Ti2Nb3MoSi2 (C2)

Ti2Nb3MoSi2 was derived from V5MoSi2 (P-4m2) by replacing V by Nb, then replacing 40% of the Nb by Ti in an ordered pattern.

Structure relaxed by r2SCAN in the program VASP. Relaxed separately: PBEsol (VASP) and the machine-learned potential PET-MAD-S 1.6.

Computing times, on virtual CPUs of a shared Intel Xeon server
Method | k-points | One run
r2SCAN (VASP) | 8×8×8 | not given
r2SCAN (GPAW) | 8×8×8 | 5.9 min on 8 CPUs
PBEsol (VASP) | 8×8×8 | not given
PET-MAD-S 1.6 | n/a | under 1 s on 1 CPU
One run is the wall time to compute the 8-atom cell from scratch, at fixed geometry with those k-points, plus any analysis of its bands, orbitals and charges, which differs between methods.

The density of states is a broadened average over interpolated bands, and can be 20% or more from the value at the Fermi level itself.

{"space_group": "C2 (No. 5)", "abc_angstrom": [7.084, 7.069, 5.046], "angles": [90, 90.12, 90], "sites": [["Si", "4c", 0.2492, 0.2504, 0.7492], ["Nb", "2a", 0, 0.0019, 0], ["Ti", "4c", 0.3735, 0.1244, 0.2568], ["Nb", "4c", 0.1261, 0.3741, 0.2502], ["Mo", "2b", 0, 0.0003, 0.5]]}

Property | r2SCAN | PBEsol | PET-MAD-S 1.6
Formation energy (eV/atom) | −0.433 | −0.461 | −0.471
Volume per atom (Å³) | 15.79 | 15.42 | 15.70
Bulk modulus (GPa) | n/a | n/a | 152
Density of states within 0.4 eV of E_F (states/eV per atom) | 1.06 | 1.11 | n/a

It has no band gap in r2SCAN, and the states at the Fermi level are mainly Nb d and Ti d.

At 0 K, PET-MAD-S 1.6 finds no imaginary vibration in a supercell of 64 atoms. Its r2SCAN energy of mixing from Nb5MoSi2 and Ti5MoSi2 in the P-4m2 structure is +10 meV/atom.